Relaxed structures: Zr3Ta5C8

One point defect at a time was put into Zr3Ta5C8: Zr vacancy (site 3 of 3); Zr-on-Ta antisite (site 3 of 5); O interstitial. The perfect cell has 48 atoms. Its lattice was held, and the atoms relaxed.

A neutral Zr vacancy (site 3 of 3) in Zr3Ta5C8 (Cm), 48-atom cell, relaxed in r2SCAN:
47
Lattice="0 5.5663 0 -4.8206 2.7832 0 0 -1.8554 21.0515" pbc="T T T"
C -1.608 0.927 1.203
C -3.214 3.713 1.202
C -4.819 6.493 1.203
Zr -3.214 1.857 2.608
Zr -0.001 1.854 2.608
Zr -1.606 4.638 2.608
C -4.82 2.784 4.009
C -1.608 2.784 4.009
C -3.214 5.565 4.01
Ta -1.606 0.928 5.262
Ta -3.214 3.709 5.262
Ta -0.001 3.711 5.262
C -3.214 1.859 6.537
C -4.817 4.636 6.537
C -1.61 4.636 6.537
Ta -0.008 -0.005 7.814
Ta -1.599 2.779 7.814
Ta -3.214 5.576 7.812
C -1.607 0.928 9.037
C 0 3.711 9.037
C -3.214 3.711 9.059
Zr -3.214 1.882 10.522
Zr -4.797 4.625 10.522
Zr -1.63 4.625 10.522
C -0.087 -0.05 11.803
C -1.52 2.733 11.803
C -3.214 5.668 11.803
Zr -1.607 0.928 13.172
Zr 0 3.711 13.172
C -3.214 1.799 14.734
C -0.049 1.884 14.733
C -1.558 4.667 14.733
Ta -4.781 2.807 15.829
Ta -1.646 2.807 15.829
Ta -3.214 5.522 15.829
C -1.607 0.928 17.197
C -3.214 3.711 17.19
C 0 3.711 17.197
Ta -3.214 1.861 18.47
Ta -4.816 4.635 18.469
Ta -1.611 4.635 18.469
C -4.819 2.784 19.724
C -1.608 2.784 19.724
C -3.214 5.564 19.724
Ta -1.607 0.928 20.99
Ta -3.214 3.711 21.006
Ta 0 3.711 20.99

A neutral Zr vacancy (site 3 of 3) in Zr3Ta5C8 (Cm), 48-atom cell, relaxed in PBEsol:
47
Lattice="0 5.5306 0 -4.7896 2.7653 0 0 -1.8435 20.9201" pbc="T T T"
C -1.597 0.921 1.199
C -3.193 3.688 1.197
C -4.789 6.452 1.199
Zr -3.193 1.845 2.593
Zr -0.001 1.843 2.593
Zr -1.596 4.608 2.593
C -4.789 2.766 3.984
C -1.598 2.766 3.984
C -3.193 5.529 3.984
Ta -1.596 0.922 5.231
Ta -3.193 3.686 5.23
Ta -0.001 3.687 5.231
C -3.193 1.847 6.502
C -4.786 4.607 6.502
C -1.6 4.607 6.502
Ta -0.007 -0.004 7.771
Ta -1.589 2.761 7.771
Ta -3.193 5.539 7.77
C -1.597 0.921 8.998
C -3.193 3.687 9.017
C 0 3.687 8.998
Zr -3.193 1.866 10.453
Zr -4.769 4.597 10.454
Zr -1.617 4.597 10.454
C -0.074 -0.043 11.737
C -1.523 2.722 11.737
C -3.193 5.616 11.736
Zr -1.597 0.922 13.104
Zr 0 3.687 13.104
C -3.193 1.797 14.616
C -0.04 1.867 14.616
C -1.557 4.632 14.616
Ta -4.752 2.788 15.733
Ta -1.635 2.788 15.733
Ta -3.193 5.488 15.733
C -1.597 0.922 17.075
C -3.193 3.687 17.074
C 0 3.687 17.075
Ta -3.193 1.849 18.345
Ta -4.785 4.605 18.344
Ta -1.601 4.605 18.344
C -4.789 2.766 19.597
C -1.597 2.766 19.597
C -3.193 5.53 19.598
Ta -1.597 0.922 20.86
Ta -3.193 3.688 20.874
Ta 0 3.687 20.86

A neutral Zr-on-Ta antisite (site 3 of 5) in Zr3Ta5C8 (Cm), 48-atom cell, relaxed in r2SCAN:
48
Lattice="0 5.5663 0 -4.8206 2.7832 0 0 -1.8554 21.0515" pbc="T T T"
C -1.606 0.927 1.18
C -3.214 3.711 1.18
C 0 3.711 1.18
Zr -3.213 1.856 2.586
Zr 0 1.857 2.587
Zr -1.607 4.639 2.586
C 0 0 3.98
C -1.607 2.784 3.991
C -3.214 5.567 3.991
Ta -1.604 0.926 5.233
Ta -3.216 3.709 5.233
Ta 0 3.714 5.233
C -3.186 1.84 6.5
C 0 1.887 6.501
C -1.634 4.623 6.5
Zr 0 0 7.809
Ta -1.607 2.783 7.824
Ta -3.214 5.566 7.824
C -1.645 0.95 9.09
C -3.176 3.733 9.09
C 0 3.667 9.09
Zr -3.218 1.858 10.51
Zr 0 1.85 10.51
Zr -1.603 4.641 10.51
C 0 0 11.882
C -1.607 2.783 11.876
C -3.214 5.566 11.876
Zr -1.608 0.928 13.243
Zr -3.212 3.711 13.243
Zr 0 3.709 13.242
C -3.214 1.856 14.669
C 0 1.855 14.669
C -1.606 4.639 14.669
Ta 0 0 15.907
Ta -1.606 2.784 15.907
Ta -3.215 5.567 15.907
C -1.607 0.928 17.18
C -3.214 3.711 17.18
C 0 3.711 17.18
Ta -3.215 1.855 18.45
Ta 0 1.855 18.45
Ta -1.606 4.638 18.45
C 0 0 19.718
C -1.607 2.783 19.718
C -3.214 5.566 19.718
Ta -1.607 0.928 20.986
Ta -3.214 3.711 20.986
Ta 0 3.711 20.986

A neutral Zr-on-Ta antisite (site 3 of 5) in Zr3Ta5C8 (Cm), 48-atom cell, relaxed in PBEsol:
48
Lattice="0 5.5306 0 -4.7896 2.7653 0 0 -1.8435 20.9201" pbc="T T T"
C -1.596 0.922 1.18
C -3.193 3.687 1.18
C 0 3.688 1.18
Zr -3.193 1.844 2.572
Zr 0 1.845 2.572
Zr -1.597 4.609 2.572
C 0 0 3.954
C -1.597 2.766 3.965
C -3.193 5.531 3.965
Ta -1.593 0.92 5.201
Ta -3.197 3.685 5.201
Ta 0 3.692 5.201
C -3.168 1.829 6.464
C 0 1.873 6.464
C -1.622 4.595 6.464
Zr 0 0 7.763
Ta -1.597 2.765 7.775
Ta -3.193 5.531 7.775
C -1.631 0.942 9.039
C 0 3.647 9.039
C -3.158 3.707 9.039
Zr -3.198 1.846 10.443
Zr 0 1.838 10.443
Zr -1.592 4.611 10.443
C 0 0 11.806
C -1.596 2.765 11.8
C -3.193 5.53 11.8
Zr -1.598 0.922 13.159
Zr -3.192 3.688 13.159
Zr 0 3.685 13.159
C -3.194 1.844 14.567
C 0 1.842 14.567
C -1.596 4.609 14.567
Ta 0 0 15.803
Ta -1.596 2.765 15.803
Ta -3.194 5.531 15.803
C -1.596 0.921 17.069
C -3.193 3.687 17.069
C 0 3.687 17.069
Ta -3.194 1.843 18.334
Ta 0 1.843 18.334
Ta -1.596 4.608 18.334
C 0 0 19.596
C -1.597 2.765 19.596
C -3.193 5.53 19.596
Ta -1.596 0.922 20.859
Ta -3.193 3.687 20.859
Ta 0 3.687 20.859

A neutral O interstitial in Zr3Ta5C8 (Cm), 48-atom cell, relaxed in r2SCAN:
49
Lattice="0 5.5663 0 -4.8206 2.7832 0 0 -1.8554 21.0515" pbc="T T T"
C -1.606 0.933 1.183
C -3.216 3.717 1.183
C -0.001 3.717 1.183
Zr -3.213 1.86 2.57
Zr -0.001 1.863 2.571
Zr -1.609 4.643 2.57
C -0.001 0.005 3.966
C -1.608 2.789 3.963
C -3.215 5.572 3.963
Ta -1.615 0.938 5.212
Ta -3.207 3.721 5.212
Ta -0.001 3.706 5.211
C -3.206 1.855 6.467
C -0.001 1.871 6.467
C -1.617 4.639 6.467
Ta -0.001 0.005 7.693
Ta -1.607 2.787 7.742
Ta -3.216 5.57 7.742
C -1.624 0.941 8.96
C -3.199 3.725 8.96
C -0.001 3.697 8.96
Zr -3.088 1.789 10.432
Zr -0.001 2.005 10.435
Zr -1.734 4.572 10.432
O -0.001 0.003 10.748
C -1.607 2.791 11.857
C -3.215 5.574 11.857
C -0.001 0.009 12.12
Zr -1.628 0.947 13.32
Zr -3.195 3.73 13.32
Zr -0.001 3.695 13.322
C -3.217 1.864 14.705
C -0.001 1.86 14.705
C -1.606 4.647 14.705
Ta -0.001 0.008 15.942
Ta -1.608 2.789 15.942
Ta -3.214 5.572 15.942
C -1.609 0.935 17.214
C -3.213 3.718 17.214
C -0.001 3.716 17.214
Ta -3.213 1.862 18.471
Ta -0.001 1.863 18.471
Ta -1.61 4.645 18.471
C -0.001 0.006 19.727
C -1.607 2.79 19.728
C -3.215 5.573 19.728
Ta -0.001 -1.849 20.993
Ta -1.607 0.934 20.991
Ta -3.216 3.717 20.991

A neutral O interstitial in Zr3Ta5C8 (Cm), 48-atom cell, relaxed in PBEsol:
49
Lattice="0 5.5306 0 -4.7896 2.7653 0 0 -1.8435 20.9201" pbc="T T T"
C -1.596 0.928 1.181
C -3.196 3.693 1.181
C -0.001 3.693 1.181
Zr -3.193 1.848 2.556
Zr -0.001 1.851 2.557
Zr -1.599 4.613 2.556
C -0.001 0.005 3.939
C -1.597 2.771 3.937
C -3.194 5.536 3.937
Ta -1.604 0.931 5.178
Ta -3.188 3.697 5.178
Ta -0.001 3.685 5.177
C -3.185 1.844 6.429
C -0.001 1.859 6.429
C -1.606 4.609 6.429
Ta -0.001 0.005 7.651
Ta -1.597 2.77 7.698
Ta -3.195 5.535 7.698
C -1.607 0.932 8.912
C -3.185 3.697 8.912
C -0.001 3.681 8.912
Zr -3.064 1.774 10.371
Zr -0.001 1.998 10.373
Zr -1.728 4.54 10.371
O -0.001 0.004 10.661
C -1.597 2.772 11.795
C -3.195 5.538 11.795
C -0.001 0.007 12.019
Zr -1.618 0.941 13.236
Zr -3.173 3.706 13.236
Zr -0.001 3.67 13.237
C -0.001 1.847 14.604
C -3.196 1.851 14.605
C -1.596 4.616 14.605
Ta -0.001 0.007 15.836
Ta -1.598 2.771 15.84
Ta -3.194 5.536 15.84
C -1.598 0.929 17.103
C -3.193 3.694 17.103
C -0.001 3.692 17.103
Ta -3.193 1.85 18.354
Ta -0.001 1.85 18.354
Ta -1.599 4.615 18.354
C -0.001 0.006 19.606
C -1.597 2.772 19.606
C -3.195 5.537 19.606
Ta -0.001 -1.837 20.865
Ta -1.596 0.927 20.863
Ta -3.195 3.693 20.863
